Relaxed structures: Na2Mg2CSe

In Na2Mg2CSe, every C atom was replaced by Si or Ge. Each began in the structure of Na2Mg2CSe, and the atoms and the lattice relaxed within its symmetry.

Na2Mg2CSe (Pmm2), unstable to distortion according to a learned potential, relaxed in PW91 (SIESTA):
{"group": "Pmm2", "cell": {"a": 4.113, "b": 4.687, "c": 7.072}, "sites": [["C", "1d", 0.5, 0.5, 0.301], ["Mg", "1b", 0, 0.5, 0.2088], ["Mg", "1d", 0.5, 0.5, 0.598], ["Na", "1a", 0, 0, 0.4983], ["Na", "1c", 0.5, 0, 0.0719], ["Se", "1b", 0, 0.5, 0.8221]]}

Na2Mg2SiSe (Pmm2), unstable to distortion according to a learned potential, relaxed in PW91 (SIESTA):
{"group": "Pmm2", "cell": {"a": 4.566, "b": 4.802, "c": 7.693}, "sites": [["Mg", "1b", 0, 0.5, 0.1677], ["Mg", "1d", 0.5, 0.5, 0.6525], ["Na", "1a", 0, 0, 0.4654], ["Na", "1c", 0.5, 0, 0.0697], ["Se", "1b", 0, 0.5, 0.8247], ["Si", "1d", 0.5, 0.5, 0.32]]}

Na2Mg2GeSe (Pmm2), unstable to distortion according to a learned potential, relaxed in PW91 (SIESTA):
{"group": "Pmm2", "cell": {"a": 4.593, "b": 4.797, "c": 7.722}, "sites": [["Ge", "1d", 0.5, 0.5, 0.3209], ["Mg", "1b", 0, 0.5, 0.1665], ["Mg", "1d", 0.5, 0.5, 0.655], ["Na", "1a", 0, 0, 0.4664], ["Na", "1c", 0.5, 0, 0.0663], ["Se", "1b", 0, 0.5, 0.825]]}
